Relaxed structures from a DFT study of Sb on Al's site in AlP (F-43m)

They can include metastable forms and reference structures, such as a clean host or a free molecule. Learned potentials proposed many of the starting structures, and made any amorphous part.

A periodic cell (Al26P27Sb, charge +2), relaxed in r2SCAN:
54
Lattice="-8.2175 0 8.2175 0 8.2175 8.2175 -8.2175 8.2175 0" pbc="T T T"
Al -2.792 2.79 0.042
Al -5.443 5.439 0.062
Al -5.469 2.726 2.749
Al -2.742 5.456 2.745
Al -2.77 0.041 2.774
Al -0.043 2.786 2.79
Al -8.151 5.437 2.777
Al -5.427 8.15 2.793
P -4.106 4.096 4.112
P -6.843 6.846 4.135
P -9.578 9.581 4.121
Al -5.442 0.038 5.444
Al -8.172 2.793 5.422
Al -0.059 5.44 5.444
Al -2.794 8.154 5.423
Al -10.95 5.501 5.486
Al -5.471 5.455 5.479
Al -8.215 8.216 5.497
Al -10.962 10.944 5.477
Al -5.496 10.953 5.494
P -4.128 6.849 6.848
P -9.586 12.303 6.848
P -6.856 4.117 6.858
P -9.584 6.853 6.851
P -12.318 9.579 6.859
P -6.848 9.587 6.85
Sb -8.223 0.047 8.211
Al -5.427 2.787 8.179
Al -2.771 5.44 8.161
Al -8.217 5.495 8.219
Al -10.939 8.215 8.219
Al -5.493 8.217 8.217
Al -8.216 10.938 8.219
P -9.58 4.118 9.579
P -12.304 6.847 9.59
P -6.849 6.854 9.584
P -9.585 9.586 9.585
P -4.117 9.58 9.58
P -12.316 12.346 9.609
P -6.844 12.3 9.59
P -9.637 14.993 9.648
P -14.963 9.668 9.69
Al -5.486 5.499 10.95
Al -8.219 8.215 10.939
Al -10.941 10.952 10.938
P -9.589 6.849 12.305
P -12.329 9.623 12.324
P -6.857 9.578 12.316
P -15.047 12.344 12.335
P -9.612 12.347 12.314
P -12.325 15.06 12.323
P -9.693 9.681 14.952
P -12.338 12.345 15.043
P -15.008 14.995 15.011

A periodic cell (Al26P27Sb), relaxed in r2SCAN:
54
Lattice="-8.2175 0 8.2175 0 8.2175 8.2175 -8.2175 8.2175 0" pbc="T T T"
Al -2.673 2.66 0.043
Sb -7.928 7.91 0.29
Al -0.032 2.789 2.781
P -4.131 4.135 4.086
P -6.886 6.878 4.075
P -9.617 9.605 4.109
Al -5.415 0.042 5.372
Al -5.508 5.502 5.444
Al -8.175 2.662 5.543
Al -2.746 2.778 5.469
Al -8.24 8.233 5.475
Al -2.673 8.161 5.545
Al -5.449 10.928 5.502
P -6.846 4.13 6.84
P -9.593 6.848 6.842
P -4.138 6.84 6.849
P -12.322 9.608 6.818
P -9.594 12.368 6.843
P -6.861 9.588 6.851
Al -5.434 2.793 8.182
Al -2.81 5.443 8.222
Al -8.218 5.485 8.217
Al -10.959 8.233 8.195
Al -5.495 8.213 8.223
Al -8.233 10.971 8.203
P -12.357 6.877 9.55
P -6.893 12.403 9.541
P -9.593 4.128 9.589
P -6.841 6.833 9.595
P -9.585 9.589 9.576
P -4.153 9.611 9.591
P -12.313 12.289 9.614
P -14.912 9.818 9.734
P -9.878 14.947 9.786
Al -10.989 5.501 10.928
Al -8.212 8.214 10.941
Al -5.521 11.022 10.914
Al -13.655 8.238 10.996
Al -2.848 8.255 11.02
Al -10.935 10.93 10.986
Al -13.696 13.665 10.96
Al -8.281 13.673 10.995
P -9.585 6.839 12.299
P -6.844 9.611 12.282
P -15.041 12.287 12.344
P -12.328 15.02 12.328
P -12.254 9.555 12.399
P -9.563 12.252 12.4
Al -8.214 5.445 13.63
Al -10.949 13.663 13.704
P -14.865 14.952 14.779
P -12.251 12.25 15.089
P -9.453 9.442 15.198
Al -13.655 13.671 16.372

A periodic cell (Al26P27Sb, charge -2), relaxed in r2SCAN:
54
Lattice="-8.2175 0 8.2175 0 8.2175 8.2175 -8.2175 8.2175 0" pbc="T T T"
Al -2.691 2.711 0.02
Al -5.514 2.817 2.703
Al -2.818 0.088 2.839
P -4.117 4.151 4.099
P -6.873 6.872 4.088
P -9.584 9.648 4.113
Al -5.379 0.088 5.404
Al -8.196 2.707 5.531
Al -2.727 2.776 5.49
Al -5.504 5.511 5.472
Al -8.234 8.242 5.467
Al -2.731 8.19 5.489
P -6.84 4.126 6.847
P -9.585 6.86 6.848
P -4.137 6.857 6.855
P -12.318 9.649 6.85
P -6.852 9.601 6.853
P -9.587 12.359 6.85
Sb -8.471 15.694 7.981
Al -8.212 5.481 8.223
Al -2.757 5.499 8.223
Al -10.965 8.242 8.199
Al -5.483 8.229 8.229
Al -8.235 10.972 8.203
Al -13.747 10.948 8.277
P -15.136 9.581 9.509
P -6.891 12.416 9.542
P -9.588 4.125 9.596
P -6.835 6.85 9.604
P -12.346 6.873 9.561
P -9.586 9.602 9.586
P -4.136 9.632 9.602
P -12.341 12.302 9.573
P -9.972 14.886 9.947
Al -10.963 5.512 10.932
Al -13.763 8.265 10.889
Al -16.374 10.946 10.902
Al -8.208 8.231 10.955
Al -10.978 10.955 10.967
Al -13.674 13.673 10.981
Al -8.28 13.698 11.004
P -9.583 6.859 12.299
P -12.337 9.554 12.317
P -6.831 9.633 12.3
P -15.079 12.3 12.315
P -12.309 15.066 12.347
P -9.577 12.261 12.379
Al -8.215 5.499 13.68
Al -13.688 10.952 13.676
Al -10.952 13.677 13.699
P -14.721 14.899 14.69
P -9.59 9.563 15.066
P -12.277 12.264 15.073
Al -13.65 13.702 16.37

A periodic cell (Al26P27Sb, charge -1, atomic moments summing to 0.4 μB), relaxed in r2SCAN:
54
Lattice="-8.2175 0 8.2175 0 8.2175 8.2175 -8.2175 8.2175 0" pbc="T T T"
Sb -7.874 7.693 0.336
Al -0.024 2.756 2.737
Al -2.833 0.047 2.797
Al -5.459 8.208 2.757
P -4.124 4.146 4.094
P -6.872 6.866 4.11
P -9.613 9.619 4.116
Al -5.418 0.049 5.385
Al -2.736 2.796 5.482
Al -5.493 5.506 5.476
Al -8.237 8.23 5.476
P -6.85 4.123 6.837
P -9.599 6.846 6.835
P -12.318 9.619 6.823
P -6.862 9.598 6.847
P -4.116 6.86 6.857
P -9.58 12.393 6.857
Al -5.478 2.759 8.194
Al -8.222 5.478 8.214
Al -2.806 5.462 8.247
Al -10.957 8.23 8.198
Al -5.485 8.23 8.227
Al -8.223 10.977 8.212
P -9.598 4.124 9.587
P -6.848 6.847 9.588
P -12.324 6.865 9.563
P -9.587 9.597 9.574
P -4.132 9.624 9.587
P -12.346 12.285 9.596
P -6.874 12.377 9.561
P -14.962 9.715 9.687
P -9.891 14.911 9.857
Al -10.959 5.507 10.943
Al -5.509 11.001 10.926
Al -8.209 8.229 10.953
Al -10.954 10.942 10.979
Al -13.698 13.678 10.958
Al -8.251 13.685 10.992
P -9.579 6.86 12.322
P -6.848 9.625 12.305
P -15.058 12.282 12.308
P -12.333 15.046 12.319
P -12.289 9.556 12.361
P -9.572 12.272 12.368
Al -8.189 5.462 13.631
Al -13.672 10.941 13.698
Al -10.964 13.663 13.688
Al -10.894 8.228 13.761
Al -8.236 10.905 13.758
P -14.789 14.907 14.759
P -12.283 12.272 15.08
P -9.492 9.515 15.167
Al -10.897 10.906 16.418
Al -13.658 13.683 16.401

A periodic cell (Al26P27Sb), relaxed in r2SCAN:
54
Lattice="-8.2175 0 8.2175 0 8.2175 8.2175 -8.2175 8.2175 0" pbc="T T T"
Al -2.766 2.743 0.029
Al -0.04 2.679 2.715
Al -5.487 2.779 2.738
Al -5.504 8.144 2.718
Al -2.824 0.03 2.841
P -4.099 4.129 4.125
P -6.869 6.827 4.129
P -9.606 9.598 4.147
Al -5.378 0.029 5.404
Al -8.198 2.742 5.458
Al -5.473 5.479 5.5
Al -8.236 8.203 5.494
Al -2.776 8.193 5.451
Al -5.492 10.914 5.47
Al -10.927 11.009 5.515
P -6.853 4.1 6.848
P -9.598 6.821 6.849
P -12.292 9.6 6.839
P -4.108 6.85 6.88
P -6.862 9.575 6.862
P -9.558 12.393 6.887
Sb -0.144 7.951 8.08
Al -5.512 2.679 8.182
Al -8.224 5.46 8.223
Al -10.947 8.208 8.212
Al -5.488 8.217 8.243
Al -8.209 10.97 8.229
Al -11.017 13.66 8.281
P -9.596 4.1 9.596
P -12.308 6.825 9.576
P -6.849 6.826 9.593
P -15.108 9.514 9.551
P -9.573 9.579 9.582
P -4.129 9.602 9.615
P -12.385 12.247 9.583
P -6.858 12.38 9.585
P -9.849 14.933 9.883
Al -10.975 10.912 10.946
Al -10.938 5.484 10.977
Al -8.196 8.218 10.957
Al -13.701 13.658 10.957
Al -8.258 13.656 11.02
P -9.556 6.854 12.342
P -12.371 9.543 12.289
P -6.824 9.601 12.318
P -15.072 12.247 12.277
P -9.609 12.263 12.333
P -12.33 15.013 12.328
Al -16.375 13.658 13.649
Al -10.962 13.659 13.695
P -14.769 14.93 14.815
P -9.701 9.711 14.962
P -12.321 12.267 15.051
Al -13.635 13.654 16.407

A periodic cell (Al26P27Sb, charge -1, atomic moments summing to 0.3 μB), relaxed in r2SCAN:
54
Lattice="-8.2175 0 8.2175 0 8.2175 8.2175 -8.2175 8.2175 0" pbc="T T T"
Al -5.477 2.847 2.731
Al -8.248 5.497 2.822
Al -2.802 0.096 2.862
P -4.081 4.178 4.131
P -6.844 6.889 4.127
P -9.573 9.665 4.148
Al -5.353 0.096 5.413
Al -8.171 2.76 5.512
Al -10.936 5.486 5.49
Al -5.46 5.535 5.505
Al -8.214 8.259 5.495
Al -10.901 11.054 5.527
P -6.819 4.148 6.864
P -9.57 6.874 6.861
P -4.091 6.888 6.889
P -6.836 9.624 6.873
P -12.279 9.666 6.855
P -9.538 12.437 6.892
Sb -8.397 15.936 8.04
Al -13.609 5.493 8.185
Al -8.196 5.502 8.236
Al -10.934 8.261 8.217
Al -13.721 10.948 8.245
Al -8.199 11.012 8.232
Al -10.924 2.765 8.258
Al -5.46 8.259 8.251
Al -10.979 13.719 8.287
P -15.11 9.572 9.534
P -9.566 4.145 9.613
P -12.3 6.887 9.585
P -6.821 6.875 9.608
P -9.557 9.626 9.598
P -4.112 9.655 9.628
P -12.348 12.302 9.598
P -6.857 12.446 9.579
P -9.886 14.95 9.938
Al -13.719 8.245 10.925
Al -16.399 10.949 10.928
Al -10.924 5.534 10.971
Al -8.179 8.259 10.972
Al -10.955 10.964 10.974
Al -13.67 13.701 10.979
P -9.544 6.891 12.34
P -12.322 9.573 12.325
P -6.8 9.657 12.316
P -15.047 12.302 12.306
P -12.301 15.073 12.349
P -9.57 12.292 12.372
Al -10.933 8.229 13.718
Al -13.672 10.961 13.695
Al -16.363 13.723 13.669
P -14.71 14.95 14.769
P -9.609 9.677 15.046
P -12.275 12.298 15.072

A periodic cell (Al63P64Sb, charge +2), relaxed in r2SCAN:
128
Lattice="-10.9567 0 10.9567 0 10.9567 10.9567 -10.9567 10.9567 0" pbc="T T T"
Al -2.793 2.792 0.046
Al -5.48 5.479 0.014
Al -8.166 8.166 0.052
Al -5.49 2.746 2.748
Al -8.208 5.463 2.75
Al -2.786 0.047 2.786
Al -0.048 2.791 2.792
Al -2.751 5.485 2.751
Al -10.903 8.165 2.793
Al -5.468 8.202 2.753
Al -8.161 10.902 2.797
P -4.109 4.103 4.11
P -6.846 6.84 4.111
P -9.587 9.588 4.129
P -12.322 12.323 4.123
Al -5.478 0.012 5.478
Al -8.21 2.746 5.468
Al -2.747 2.745 5.491
Al -10.941 5.479 5.477
Al -5.478 5.468 5.48
Al -0.015 5.479 5.479
Al -13.693 8.224 5.488
Al -8.204 8.202 5.49
Al -2.753 8.202 5.468
Al -5.479 10.94 5.478
Al -10.956 10.957 5.508
Al -8.22 13.698 5.494
P -6.848 4.102 6.849
P -4.11 6.84 6.847
P -9.586 6.85 6.851
P -12.327 9.585 6.855
P -6.851 9.586 6.851
P -15.062 12.325 6.853
P -9.583 12.329 6.854
P -12.324 15.061 6.852
Al -8.171 0.046 8.17
Al -5.467 2.745 8.211
Al -10.91 2.794 8.162
Al -13.697 5.496 8.217
Al -8.207 5.484 8.207
Al -2.748 5.463 8.209
Al -16.426 8.223 8.22
Al -10.952 8.22 8.222
Al -5.489 8.202 8.205
Al -0.053 8.167 8.166
Al -2.798 10.903 8.16
Al -13.691 10.959 8.223
Al -8.221 10.952 8.222
Al -10.96 13.689 8.224
Al -5.495 13.698 8.218
Al -8.222 16.426 8.221
P -9.59 4.123 9.59
P -6.851 6.85 9.586
P -12.329 6.854 9.585
P -15.06 9.584 9.587
P -9.588 9.588 9.587
P -4.128 9.588 9.587
P -17.793 12.323 9.592
P -12.325 12.324 9.589
P -6.853 12.33 9.583
P -15.062 15.061 9.59
P -9.585 15.06 9.585
P -12.325 17.789 9.589
Al -8.165 2.792 10.911
Al -5.478 5.479 10.943
Al -2.79 8.167 10.905
Sb -10.962 0.019 10.956
Al -10.957 5.506 10.957
Al -13.693 8.22 10.962
Al -8.222 8.22 10.952
Al -16.407 10.956 10.958
Al -10.957 10.954 10.957
Al -5.507 10.957 10.956
Al -13.691 13.689 10.955
Al -8.223 13.689 10.96
Al -10.957 16.405 10.957
P -12.325 4.123 12.324
P -15.063 6.85 12.328
P -9.585 6.855 12.328
P -17.787 9.588 12.327
P -12.327 9.588 12.326
P -6.854 9.585 12.326
P -15.061 12.329 12.331
P -9.589 12.325 12.324
P -4.123 12.324 12.322
P -17.798 15.075 12.338
P -12.329 15.06 12.329
P -6.852 15.062 12.324
P -15.07 17.803 12.334
P -9.588 17.788 12.325
P -20.461 12.4 12.41
P -12.391 20.468 12.395
Al -8.219 5.495 13.696
Al -10.962 8.22 13.692
Al -5.488 8.224 13.693
Al -13.693 10.951 13.692
Al -8.222 10.959 13.691
Al -16.42 13.698 13.695
Al -10.954 13.689 13.691
Al -13.693 16.426 13.691
P -12.329 6.85 15.063
P -15.064 9.586 15.063
P -9.587 9.585 15.058
P -17.798 12.342 15.073
P -12.332 12.329 15.06
P -6.852 12.325 15.062
P -20.534 15.073 15.072
P -15.067 15.075 15.065
P -9.59 15.061 15.062
P -17.804 17.812 15.065
P -12.335 17.802 15.07
P -15.069 20.54 15.068
Al -8.221 8.223 16.425
Al -10.958 10.957 16.405
Al -13.696 13.698 16.418
Al -16.437 16.443 16.434
P -12.327 9.589 17.786
P -15.074 12.342 17.796
P -9.592 12.323 17.79
P -17.805 15.074 17.804
P -12.34 15.075 17.796
P -20.537 17.802 17.801
P -15.068 17.812 17.802
P -17.802 20.539 17.8
P -12.412 12.405 20.455
P -15.073 15.074 20.532
P -17.801 17.802 20.535
P -20.479 20.471 20.479

A periodic cell (Al63P64Sb), relaxed in r2SCAN:
128
Lattice="-10.9567 0 10.9567 0 10.9567 10.9567 -10.9567 10.9567 0" pbc="T T T"
Al -5.445 5.439 0.01
Al -2.708 2.701 0.053
Sb -10.776 10.753 0.183
Al -5.497 2.747 2.748
Al -2.748 5.486 2.746
Al -0.013 2.8 2.802
P -4.116 4.112 4.109
P -6.861 6.858 4.095
P -9.611 9.603 4.082
P -12.34 12.332 4.113
Al -8.209 2.747 5.46
Al -2.747 2.744 5.487
Al -10.947 5.439 5.511
Al -5.488 5.485 5.468
Al -13.692 8.193 5.501
Al -8.235 8.229 5.458
Al -2.744 8.205 5.466
Al -16.426 10.947 5.488
Al -5.447 10.938 5.51
Al -10.968 10.959 5.48
Al -8.202 13.681 5.502
Al -10.955 16.415 5.487
P -6.847 4.113 6.84
P -4.114 6.846 6.842
P -9.585 6.852 6.844
P -6.857 9.579 6.845
P -12.323 9.58 6.853
P -15.061 12.326 6.851
P -9.588 12.316 6.855
P -12.331 15.061 6.857
Al -8.138 0.011 8.126
Al -10.903 2.701 8.248
Al -5.467 2.745 8.209
Al -13.673 5.445 8.241
Al -8.21 5.486 8.207
Al -2.74 5.48 8.216
Al -16.412 8.193 8.221
Al -10.954 8.211 8.223
Al -5.491 8.205 8.212
Al -8.219 10.945 8.225
Al -2.709 10.897 8.248
Al -13.694 10.951 8.219
Al -10.957 13.688 8.222
Al -5.454 13.665 8.242
Al -8.2 16.404 8.222
P -9.571 4.121 9.589
P -12.316 6.839 9.598
P -6.844 6.837 9.594
P -15.06 9.581 9.59
P -9.582 9.574 9.597
P -4.126 9.567 9.594
P -17.798 12.333 9.572
P -12.322 12.317 9.591
P -6.848 12.311 9.599
P -15.056 15.061 9.582
P -9.588 15.058 9.593
P -12.33 17.818 9.584
Al -8.153 2.802 10.942
Al -16.432 10.959 10.945
Al -10.964 16.436 10.949
Al -10.944 5.475 10.969
Al -13.69 8.211 10.96
Al -8.211 8.203 10.966
Al -2.817 8.152 10.962
Al -10.952 10.947 10.961
Al -5.483 10.941 10.972
Al -13.691 13.689 10.956
Al -8.22 13.686 10.963
Al -16.427 16.415 10.959
P -12.324 4.12 12.343
P -9.572 6.832 12.341
P -15.069 6.852 12.328
P -17.831 9.603 12.302
P -12.316 9.575 12.331
P -6.84 9.567 12.341
P -15.058 12.316 12.325
P -9.58 12.312 12.334
P -4.131 12.325 12.345
P -17.763 15.071 12.346
P -12.32 15.058 12.326
P -6.861 15.07 12.329
P -15.088 17.749 12.349
P -9.612 17.843 12.301
P -20.386 12.571 12.48
P -12.614 20.382 12.522
Al -16.455 8.229 13.679
Al -10.947 8.204 13.702
Al -13.688 10.945 13.694
Al -8.209 10.942 13.705
Al -19.142 10.982 13.728
Al -16.412 13.681 13.712
Al -10.951 13.686 13.694
Al -19.16 16.416 13.711
Al -13.691 16.405 13.713
Al -8.238 16.46 13.675
Al -11.007 19.139 13.733
Al -16.428 19.151 13.712
Al -2.832 10.966 13.775
P -12.319 6.837 15.069
P -15.068 9.579 15.057
P -9.573 9.567 15.073
P -17.762 12.317 15.108
P -12.314 12.311 15.065
P -6.843 12.318 15.07
P -15.044 15.035 15.094
P -20.524 15.071 15.107
P -9.584 15.07 15.052
P -17.789 17.778 15.082
P -12.327 17.751 15.113
P -15.091 20.514 15.115
Al -10.941 10.941 16.43
Al -19.158 19.151 16.442
Al -13.671 13.665 16.459
Al -16.418 16.409 16.453
P -12.319 9.567 17.788
P -15.024 12.296 17.847
P -9.568 12.326 17.782
P -17.777 15.035 17.826
P -12.302 15.016 17.848
P -20.522 17.75 17.784
P -15.043 17.769 17.827
P -17.756 20.514 17.781
Al -10.951 8.153 19.099
P -20.349 20.387 20.26
P -17.757 17.751 20.543
P -12.276 12.272 20.593
P -15.022 15.015 20.568
Al -19.136 19.139 21.864

A periodic cell (Al63P64Sb, charge -1, atomic moments summing to 0.4 μB), relaxed in r2SCAN:
128
Lattice="-10.9567 0 10.9567 0 10.9567 10.9567 -10.9567 10.9567 0" pbc="T T T"
Sb -10.581 10.501 0.373
Al -2.744 5.478 2.736
Al -8.208 10.958 2.749
Al -0.025 2.785 2.768
P -4.115 4.116 4.11
P -6.861 6.858 4.096
P -9.604 9.593 4.103
P -12.34 12.329 4.111
Al -2.746 2.743 5.483
Al -5.486 5.49 5.471
Al -8.234 8.225 5.47
Al -10.967 10.951 5.479
Al -5.455 10.95 5.502
Al -8.21 13.674 5.484
Al -10.956 16.413 5.477
P -6.847 4.116 6.842
P -9.589 6.845 6.844
P -4.11 6.85 6.848
P -12.33 9.578 6.85
P -6.852 9.58 6.845
P -15.065 12.327 6.849
P -9.592 12.313 6.853
P -12.333 15.063 6.857
Al -5.473 2.744 8.211
Al -8.222 5.479 8.213
Al -2.733 5.489 8.224
Al -10.96 8.206 8.219
Al -5.481 8.218 8.219
Al -13.699 10.948 8.215
Al -8.218 10.945 8.222
Al -10.955 13.691 8.218
Al -5.461 13.673 8.228
Al -8.204 16.413 8.221
P -9.592 4.11 9.573
P -12.324 6.834 9.59
P -6.846 6.84 9.587
P -15.064 9.578 9.584
P -9.589 9.576 9.592
P -4.116 9.586 9.585
P -17.801 12.33 9.574
P -12.327 12.32 9.587
P -6.85 12.314 9.595
P -15.057 15.063 9.581
P -9.59 15.059 9.592
P -12.323 17.824 9.591
Al -8.187 2.786 10.931
Al -16.434 10.95 10.947
Al -10.952 5.464 10.962
Al -13.695 8.206 10.955
Al -8.215 8.204 10.961
Al -2.813 8.173 10.958
Al -10.956 10.95 10.958
Al -5.477 10.945 10.969
Al -13.695 13.69 10.959
Al -8.217 13.69 10.96
Al -16.437 16.413 10.959
Al -10.957 16.436 10.957
Al -5.453 16.4 10.953
P -12.341 4.11 12.322
P -15.069 6.845 12.326
P -9.582 6.835 12.331
P -17.811 9.593 12.31
P -12.322 9.576 12.325
P -6.848 9.574 12.335
P -15.061 12.313 12.323
P -9.585 12.318 12.329
P -4.125 12.34 12.326
P -17.783 15.061 12.331
P -12.323 15.059 12.324
P -6.856 15.069 12.329
P -15.091 17.754 12.335
P -9.602 17.823 12.311
P -20.399 12.536 12.469
P -12.618 20.365 12.545
Al -16.443 8.225 13.68
Al -10.953 8.204 13.7
Al -13.692 10.945 13.697
Al -8.212 10.949 13.703
Al -16.429 13.674 13.704
Al -10.955 13.69 13.698
Al -5.488 13.702 13.696
Al -19.173 16.411 13.698
Al -13.694 16.413 13.71
Al -8.236 16.447 13.678
Al -16.434 19.154 13.702
Al -10.984 19.157 13.715
Al -2.828 10.977 13.752
P -12.327 6.84 15.069
P -15.069 9.58 15.063
P -9.58 9.574 15.067
P -17.779 12.306 15.092
P -12.32 12.314 15.065
P -6.844 12.324 15.071
P -15.059 15.038 15.077
P -20.54 15.061 15.088
P -9.585 15.069 15.059
P -17.803 17.78 15.068
P -12.321 17.758 15.1
P -15.092 20.523 15.098
Al -13.695 8.218 16.433
Al -10.946 10.945 16.437
Al -8.219 13.702 16.426
Al -16.43 16.411 16.441
Al -13.696 19.15 16.441
Al -19.169 19.154 16.438
Al -16.431 21.898 16.44
Al -13.686 13.673 16.453
Al -10.962 16.4 16.461
P -12.33 9.587 17.8
P -15.037 12.299 17.834
P -9.588 12.34 17.79
P -17.794 15.038 17.812
P -12.313 15.029 17.829
P -20.536 17.754 17.781
P -15.058 17.777 17.812
P -17.773 20.523 17.779
Al -10.956 8.174 19.102
Al -8.16 10.978 19.086
Al -13.642 10.97 19.23
Al -10.979 13.64 19.222
Al -13.689 16.403 19.181
Al -16.429 19.15 19.175
P -20.323 20.364 20.253
P -17.77 17.758 20.549
P -12.261 12.265 20.612
P -15.042 15.029 20.557
Al -13.651 13.641 21.892
Al -19.154 19.156 21.886

A periodic cell (Al63P64Sb, charge +1, atomic moments summing to 0.5 μB), relaxed in r2SCAN:
128
Lattice="-10.9567 0 10.9567 0 10.9567 10.9567 -10.9567 10.9567 0" pbc="T T T"
Al -2.775 2.775 0.036
Al -5.474 5.471 0.008
Al -8.168 8.172 0.011
Al -5.49 2.748 2.746
Al -8.218 5.481 2.738
Al -2.747 5.489 2.746
Al -5.476 8.215 2.74
Al -2.805 0.028 2.802
Al -0.032 2.788 2.787
Al -10.945 8.172 2.789
Al -8.177 10.931 2.78
P -4.112 4.114 4.108
P -6.851 6.853 4.105
P -9.595 9.592 4.114
P -12.33 12.329 4.119
Al -5.478 0.006 5.479
Al -8.21 2.748 5.467
Al -2.748 2.748 5.486
Al -10.948 5.471 5.483
Al -5.481 5.484 5.475
Al -0.006 5.473 5.478
Al -13.699 8.214 5.489
Al -8.216 8.215 5.481
Al -2.745 8.211 5.47
Al -5.475 10.942 5.482
Al -10.961 10.959 5.495
Al -8.217 13.692 5.489
P -6.848 4.114 6.844
P -9.588 6.851 6.847
P -4.111 6.851 6.846
P -6.853 9.587 6.85
P -15.066 12.331 6.848
P -12.33 15.068 6.85
P -12.33 9.586 6.851
P -9.588 12.329 6.853
Al -8.155 0.029 8.152
Al -5.471 2.749 8.209
Al -10.92 2.775 8.181
Al -13.693 5.477 8.221
Al -8.211 5.489 8.21
Al -2.744 5.478 8.213
Al -16.425 8.214 8.215
Al -10.956 8.219 8.219
Al -5.487 8.211 8.212
Al -0.018 8.168 8.162
Al -2.772 10.921 8.185
Al -13.697 10.96 8.217
Al -8.222 10.954 8.221
Al -10.962 13.696 8.22
Al -5.481 13.689 8.222
Al -8.216 16.422 8.217
P -9.585 4.123 9.587
P -6.848 6.848 9.589
P -12.329 6.85 9.585
P -15.063 9.586 9.584
P -9.588 9.587 9.588
P -4.12 9.586 9.591
P -17.795 12.33 9.584
P -12.327 12.326 9.587
P -6.853 12.327 9.588
P -15.064 15.068 9.584
P -9.588 15.064 9.586
P -12.326 17.808 9.588
Al -8.17 2.788 10.926
Al -2.796 8.168 10.94
Al -10.956 5.495 10.957
Al -5.48 5.473 10.952
Al -13.695 8.219 10.957
Al -8.22 8.218 10.956
Al -16.419 10.959 10.952
Al -10.957 10.956 10.956
Al -5.496 10.956 10.96
Al -13.694 13.696 10.952
Al -8.222 13.695 10.959
Al -10.96 16.425 10.954
Sb -10.937 21.868 10.977
P -12.327 4.123 12.328
P -9.584 6.849 12.329
P -15.066 6.851 12.325
P -17.8 9.592 12.318
P -12.325 9.587 12.325
P -6.851 9.584 12.329
P -15.061 12.329 12.325
P -9.588 12.326 12.325
P -4.123 12.328 12.329
P -17.792 15.073 12.335
P -12.327 15.064 12.325
P -6.854 15.068 12.327
P -15.083 17.784 12.337
P -9.595 17.811 12.319
P -20.435 12.456 12.435
P -12.491 20.419 12.478
Al -8.216 5.481 13.697
Al -10.958 8.218 13.694
Al -5.486 8.214 13.699
Al -13.693 10.954 13.691
Al -8.219 10.958 13.694
Al -16.425 13.692 13.697
Al -10.954 13.695 13.692
Al -13.696 16.422 13.698
P -12.325 6.849 15.066
P -15.064 9.587 15.061
P -9.584 9.584 15.062
P -17.792 12.329 15.079
P -12.326 12.327 15.06
P -6.849 12.328 15.064
P -20.536 15.073 15.079
P -15.062 15.059 15.07
P -9.586 15.068 15.06
P -17.802 17.799 15.068
P -12.334 17.784 15.085
P -15.086 20.534 15.088
Al -8.214 8.215 16.428
Al -10.954 10.956 16.417
Al -13.691 13.689 16.432
Al -16.433 16.427 16.438
P -12.322 9.586 17.793
P -15.069 12.325 17.801
P -9.584 12.328 17.79
P -17.8 15.059 17.808
P -12.328 15.067 17.8
P -20.534 17.784 17.788
P -15.063 17.796 17.808
P -17.783 20.534 17.785
P -20.393 20.42 20.38
P -12.406 12.415 20.464
P -15.069 15.066 20.542
P -17.786 17.784 20.535

A periodic cell (Al26P27Sb), relaxed in r2SCAN:
54
Lattice="-8.2175 0 8.2175 0 8.2175 8.2175 -8.2175 8.2175 0" pbc="T T T"
Al -5.393 5.429 0.036
Al -2.758 2.76 0.073
Al -5.505 8.142 2.735
Al -8.235 10.879 2.742
Al -5.45 2.753 2.792
Al -8.205 5.429 2.845
Al -2.69 5.471 2.815
Al -10.997 8.235 2.891
P -4.065 4.108 4.178
P -6.827 6.817 4.179
P -9.567 9.588 4.198
Al -8.171 2.756 5.484
Al -10.936 5.43 5.52
Al -13.569 8.229 5.464
Al -8.197 8.192 5.542
Al -2.755 8.214 5.487
Al -5.473 10.912 5.503
Al -5.429 5.472 5.551
Al -10.892 10.992 5.568
P -6.824 4.098 6.888
P -9.57 6.813 6.889
P -4.06 6.849 6.925
P -12.263 9.588 6.892
P -6.826 9.568 6.908
P -9.522 12.377 6.939
Sb -0.211 7.928 8.035
Al -13.719 10.877 8.224
Al -8.193 5.459 8.264
Al -10.919 8.191 8.262
Al -5.452 8.206 8.286
Al -8.178 10.951 8.281
Al -10.975 13.652 8.328
P -15.137 9.468 9.543
P -9.568 4.1 9.636
P -12.279 6.816 9.633
P -6.822 6.824 9.638
P -9.549 9.565 9.632
P -12.368 12.24 9.619
P -6.82 12.351 9.638
P -4.091 9.584 9.661
P -9.781 14.93 9.926
Al -8.173 8.206 11.01
Al -10.955 10.909 10.982
Al -13.678 13.649 10.999
P -12.366 9.54 12.31
P -15.058 12.241 12.311
P -9.534 6.849 12.401
P -6.796 9.583 12.371
P -9.581 12.27 12.356
P -12.303 15.007 12.373
Al -16.348 13.653 13.705
P -14.752 14.926 14.901
P -9.712 9.78 14.97
P -12.316 12.272 15.094

A periodic cell (Al26P27Sb, charge +2), relaxed in HSE06:
54
Lattice="-8.2175 0 8.2175 0 8.2175 8.2175 -8.2175 8.2175 0" pbc="T T T"
Al -2.79 2.789 0.041
Al -5.445 5.441 0.059
Al -5.468 2.728 2.744
Al -2.741 5.456 2.745
Al -2.771 0.04 2.775
Al -0.043 2.784 2.79
Al -8.158 5.442 2.773
Al -5.43 8.155 2.788
P -4.108 4.098 4.112
P -6.842 6.845 4.126
P -9.579 9.581 4.119
Al -5.446 0.043 5.447
Al -8.174 2.783 5.43
Al -0.056 5.439 5.445
Al -2.79 8.16 5.426
Al -10.949 5.498 5.484
Al -5.47 5.459 5.479
Al -8.213 8.213 5.495
Al -10.959 10.947 5.476
Al -5.494 10.954 5.492
P -4.118 6.849 6.847
P -6.848 9.588 6.85
P -6.853 4.113 6.854
P -9.585 6.853 6.851
P -12.317 9.582 6.856
P -9.587 12.31 6.85
Sb -8.218 0.036 8.212
Al -5.432 2.78 8.177
Al -2.77 5.442 8.166
Al -8.217 5.491 8.217
Al -10.943 8.214 8.222
Al -5.491 8.214 8.216
Al -8.216 10.94 8.219
P -9.58 4.114 9.581
P -12.311 6.845 9.592
P -6.851 6.853 9.585
P -9.587 9.588 9.587
P -4.112 9.581 9.578
P -12.32 12.34 9.599
P -6.845 12.308 9.591
P -9.629 15.012 9.636
P -14.985 9.655 9.674
Al -5.483 5.497 10.949
Al -8.22 8.216 10.943
Al -10.943 10.955 10.941
P -9.59 6.847 12.312
P -12.329 9.617 12.323
P -6.854 9.584 12.318
P -15.05 12.343 12.333
P -9.6 12.343 12.317
P -12.328 15.067 12.328
P -9.676 9.662 14.979
P -12.337 12.346 15.048
P -15.018 15.006 15.018
